Relaxed structures: Ga3PAsSb

In Ga3PAsSb, one Ga atom in 15 (next to 2 P and 2 Sb) was replaced by Mg, Al or Cd. All runs used one cell of 30 atoms, in which the atoms and the lattice relaxed.

Mg substituting for Ga (next to 2 P and 2 Sb) in Ga3PAsSb (Imm2), 1 in 15, relaxed in PBEsol (VASP):
30
Lattice="7.9643 -4.0944 0 -3.9806 -8.1856 0 5.9724 2.0456 -8.7527" pbc="T T T"
Sb 7.952 -6.128 -7.312
Sb 7.976 -2.061 -7.312
Sb 3.982 -2.047 -7.275
Sb 3.924 -6.138 -7.245
Sb 12.005 -2.05 -7.245
Ga 3.976 -8.199 -5.7
Ga 7.972 -8.175 -5.7
Ga 4.027 -4.104 -5.664
Ga 7.964 -4.094 -5.679
Ga 3.937 0.01 -5.664
As 1.972 -8.169 -4.275
As 5.974 -8.187 -4.298
As 2.011 -4.111 -4.275
As 6.001 -4.074 -4.208
As 9.927 -4.115 -4.208
Ga 5.96 -10.193 -2.874
Ga 5.988 -6.181 -2.874
Ga 1.992 -6.14 -2.851
Ga 1.978 -2.111 -2.854
Ga 5.986 -1.984 -2.854
P 3.988 -10.052 -1.564
P -0.004 -2.228 -1.564
P -0.015 -6.2 -1.523
P 3.999 -6.08 -1.523
P 3.982 -2.047 -1.519
Mg 7.964 -4.094 -0.449
Ga -0.058 -8.217 -0.212
Ga 3.991 -8.095 -0.24
Ga -0.007 -4.185 -0.24
Ga 4.042 -4.063 -0.212

Al substituting for Ga (next to 2 P and 2 Sb) in Ga3PAsSb (Imm2), 1 in 15, relaxed in PBEsol (VASP):
30
Lattice="8.1094 -4.0566 0 -4.0549 -8.1134 0 6.0822 2.0284 -8.6196" pbc="T T T"
Sb 4.048 -6.086 -7.209
Sb 8.11 -6.084 -7.215
Sb 4.055 -2.028 -7.211
Sb 8.109 -2.029 -7.215
Sb 12.171 -2.027 -7.209
Ga 4.054 -8.116 -5.604
Ga 8.11 -8.111 -5.604
Ga 4.058 -4.058 -5.602
Ga 8.109 -4.057 -5.603
Ga 4.051 0.001 -5.602
As 2.025 -8.111 -4.207
As 6.082 -8.113 -4.209
As 2.029 -4.059 -4.207
As 6.083 -4.055 -4.203
As 10.135 -4.058 -4.203
Ga 6.085 -10.138 -2.81
Ga 2.027 -6.085 -2.804
Ga 6.079 -6.088 -2.81
Ga 2.031 -2.034 -2.808
Ga 6.078 -2.023 -2.808
P 4.055 -10.124 -1.514
P -0.001 -6.09 -1.506
P 4.055 -6.08 -1.506
P 0 -2.046 -1.514
P 4.055 -2.028 -1.504
Ga -0.004 -8.115 -0.203
Ga 4.056 -8.103 -0.206
Ga -0.001 -4.067 -0.206
Ga 4.058 -4.055 -0.203
Al 8.109 -4.057 -0.242

Cd substituting for Ga (next to 2 P and 2 Sb) in Ga3PAsSb (Imm2), 1 in 15, relaxed in PBEsol (VASP):
30
Lattice="7.9843 -4.0889 0 -3.9891 -8.1715 0 5.9867 2.0413 -8.757" pbc="T T T"
Sb 7.988 -6.125 -7.32
Sb 7.981 -2.053 -7.32
Sb 3.992 -2.044 -7.292
Sb 4.007 -6.133 -7.235
Sb 11.961 -2.044 -7.235
Ga 3.994 -8.193 -5.69
Ga 7.985 -8.157 -5.69
Ga 4.038 -4.089 -5.669
Ga 7.984 -4.089 -5.691
Ga 3.947 0 -5.669
As 1.979 -8.157 -4.282
As 5.99 -8.175 -4.282
As 2.017 -4.104 -4.282
As 6.017 -4.066 -4.221
As 9.951 -4.111 -4.221
Ga 5.982 -10.192 -2.873
Ga 5.997 -6.158 -2.873
Ga 1.998 -6.13 -2.859
Ga 1.982 -2.098 -2.861
Ga 6.002 -1.991 -2.861
P 4 -10.065 -1.575
P -0.005 -2.195 -1.575
P -0.009 -6.182 -1.527
P 4.004 -6.079 -1.527
P 3.992 -2.044 -1.532
Cd 7.984 -4.089 -0.349
Ga -0.029 -8.202 -0.226
Ga 4.006 -8.103 -0.25
Ga -0.011 -4.157 -0.25
Ga 4.025 -4.059 -0.226
